Relaxed structures: AlAs

One point defect at a time was put into AlAs: Al vacancy; Cu interstitial; O interstitial. The perfect cell has 36 atoms. Its lattice was held, and the atoms relaxed.

A neutral Cu interstitial in AlAs (P63mc), 36-atom cell, spin-polarized, relaxed in PBEsol (VASP):
{"group": "R3m", "cell": {"a": 12.027, "c": 19.763}, "sites": [["Al", "9b", 0.1082, 0.2163, 0.1667], ["Al", "9b", 0.1103, 0.2205, 0.4984], ["Al", "9b", 0.1109, 0.2218, 0.8331], ["Al", "9b", 0.2156, 0.1078, 0.6677], ["Al", "9b", 0.2217, 0.4434, 0.0008], ["Al", "9b", 0.2221, 0.4442, 0.6654], ["As", "9b", 0.107, 0.5535, 0.9589], ["As", "9b", 0.1107, 0.5553, 0.6242], ["As", "9b", 0.1109, 0.5554, 0.2899], ["As", "9b", 0.2208, 0.4416, 0.1252], ["As", "9b", 0.2212, 0.4423, 0.79], ["As", "9b", 0.2222, 0.1111, 0.7919], ["Cu", "3a", 0, 0, 0.2489]]}

A neutral O interstitial in AlAs (P63mc), 36-atom cell, relaxed in PBEsol (VASP):
37
Lattice="0 6.9436 6.5876 -6.0133 3.4718 -6.5876 -6.0133 -3.4718 6.5876" pbc="T T T"
As -7.994 2.21 -4.057
As -4.005 2.276 -4.086
As -6.006 5.652 -4.099
As -10.014 1.143 -0.795
As -1.974 1.089 -0.769
As -5.997 1.151 -0.805
As -8.011 4.626 -0.766
As -4.013 4.574 -0.827
As -5.955 8.024 -0.688
Al -8.007 2.302 0.031
Al -3.977 2.274 0.026
Al -5.983 5.713 0.135
As -2.41 6.285 2.189
As -5.929 -1.066 2.476
As -8.039 2.311 2.5
As -3.948 2.298 2.487
As -5.984 5.621 2.588
O -1.855 4.735 3.215
Al -10.012 1.101 3.31
Al -2.004 1.059 3.344
Al -5.984 1.23 3.308
Al -8.132 4.658 3.26
Al -5.982 7.97 3.314
Al -3.748 4.572 3.372
As -8.018 4.673 5.72
As -5.994 1.127 5.777
As -3.993 4.612 5.819
Al -8.017 2.333 6.415
Al -6.004 -1.187 6.624
Al -4.023 2.299 6.647
Al -9.992 5.78 6.634
Al -6.003 5.785 6.594
Al -1.971 5.706 6.656
As -4.243 2.26 9.108
Al -4.026 4.579 9.917
Al -7.921 4.843 9.98
Al -6.132 0.925 10.057
